Computed properties of MoFeCo3Cu3 (P-4m2)

The starting structure is that of MnNi3 (Pm-3m), with Mn replaced by equal parts of Mo and Fe and Ni replaced by equal parts of Co and Cu in one ordered arrangement.

VASP relaxed the cell in PBEsol, with PBE PAW potentials (Fe, Co, Cu, Mo_sv), a 500 eV cutoff, Gaussian smearing of 0.1 eV. A copy was also relaxed with the machine-learned potential MACE-MPA-0.

Computing times, on virtual CPUs of a shared server
Method | k-points | One run
PBEsol (VASP) | 11×11×5 | 2.6 min on 6 CPUs
MACE-MPA-0 | n/a | under 1 s on 1 CPU
One run is the wall time to compute the 8-atom cell from scratch, at fixed geometry with those k-points, plus any analysis of its bands, orbitals and charges, which differs between methods.

The density of states is a broadened average over interpolated bands, and can be 20% or more from the value at the Fermi level itself. The spins were started parallel, and another order may lie lower.

Property | PBEsol | MACE-MPA-0
Formation energy (eV/atom) | 0.163 | 0.159
Spin moment per atom (μB) | 0.55 | n/a
Volume per atom (Å³) | 11.30 | 11.88
Bulk modulus (GPa) | n/a | 170
Density of states at E_F (states/eV per atom) | 1.01 | n/a

It has no band gap in PBEsol.

At 0 K, MACE-MPA-0 finds no imaginary vibration in a supercell of 32 atoms. In PBEsol it is unstable against its elements.

Tetragonal, P-4m2 (No. 115), with a = 3.541 Å, c = 7.211 Å
Fe 1a (0, 0, 0)
Co 2g (1/2, 0, 0.249), 1c (1/2, 1/2, 1/2)
Cu 1b (1/2, 1/2, 0), 2g (0, 1/2, 0.242)
Mo 1d (0, 0, 1/2)